Computed properties of PdNi2Sn4 (R-3m)

The starting structure is a calculated one from the Alexandria database (agm002168932).

Method
Structure relaxed by r2SCAN in our DFT code. Also run on that structure: the hybrid HISS (our DFT code). Relaxed separately: PBEsol (our DFT code) and the machine-learned potential MACE-MPA-0.

Computing times, on virtual CPUs of a shared AMD EPYC server
Method | k-points | One run
r2SCAN (our DFT code) | 11×11×11 | 1.8 min on 1 CPU
r2SCAN (VASP) | 11×11×11 | not given
PBEsol (our DFT code) | 11×11×11 | 84 s on 1 CPU
r2SCAN (our DFT code, second run) | 11×11×11 | 61 s on 1 CPU
HSE06 (our DFT code) | 10×10×10 | 59 s on 16 CPUs
HISS (our DFT code) | 10×10×10 | 56 s on 16 CPUs
MACE-MPA-0 | n/a | under 1 s on 1 CPU
PBEsol+DMFT (w2dynamics) | 10×10×10 | not given
One run is the wall time to compute the 7-atom cell from scratch, at fixed geometry with those k-points, plus any analysis of its bands, orbitals and charges, which differs between methods. DMFT's k-points and times are for primitive cells, which can have fewer atoms, and one run covers its bands and all the iterations of its loop.

The properties listed below are for a state with no moment on Ni. HISS tends to make a metal's bands too wide and its moments too large, so a GGA is often nearer to measurement. HISS is a doubly range-separated hybrid on PBE, with exact exchange only at middle range. The density of states is a broadened average over interpolated bands, and can be 20% or more from the value at the Fermi level itself.

Structure
The crystal is trigonal (R-3m). Its primitive cell in POSCAR format:
PdNi2Sn4
1.0
2.0764 3.5964 0
2.0764 -3.5964 0
0 2.3976 -8.9368
Ni Pd Sn
2 1 4
Direct
0.0988 0.9012 0.7035
0.9012 0.0988 0.2965
0 0 0
0.2005 0.7995 0.3986
0.7995 0.2005 0.6014
0.385 0.615 0.8449
0.615 0.385 0.1551

Stability
At 0 K, PBEsol finds no imaginary vibration at the zone centre.

Properties
Property | Method and value
Formation energy (eV/atom) | r2SCAN gives −0.263, PBEsol gives −0.349, MACE-MPA-0 gives −0.288
Volume per atom (Å³) | r2SCAN gives 19.07, PBEsol gives 18.78, MACE-MPA-0 gives 19.84
Bulk modulus (GPa) | PBEsol gives 113, MACE-MPA-0 gives 88
Density of states at E_F (states/eV per atom) | r2SCAN gives 0.33, PBEsol gives 0.35, HISS gives 0.26
Shear modulus (GPa) | PBEsol gives 49, MACE-MPA-0 gives 37
Debye temperature from elasticity (K) | PBEsol gives 296, MACE-MPA-0 gives 258
Highest phonon at Γ (cm⁻¹) | PBEsol gives 218, MACE-MPA-0 gives 192

It has no band gap in r2SCAN, and the states at the Fermi level are mainly Sn p and Ni d. It has none in HSE06 or HISS either. Dynamical mean-field theory (PBEsol+DMFT in w2dynamics; U = 8.5 eV and J = 0.93 eV on Ni d; U = 5.1 eV and J = 0.7 eV on Pd d) describes the paramagnet at 600 K. Such results depend on U and J. The paramagnet is a Fermi liquid. It has a mass enhancement of 1.1 and no large unscreened d moment.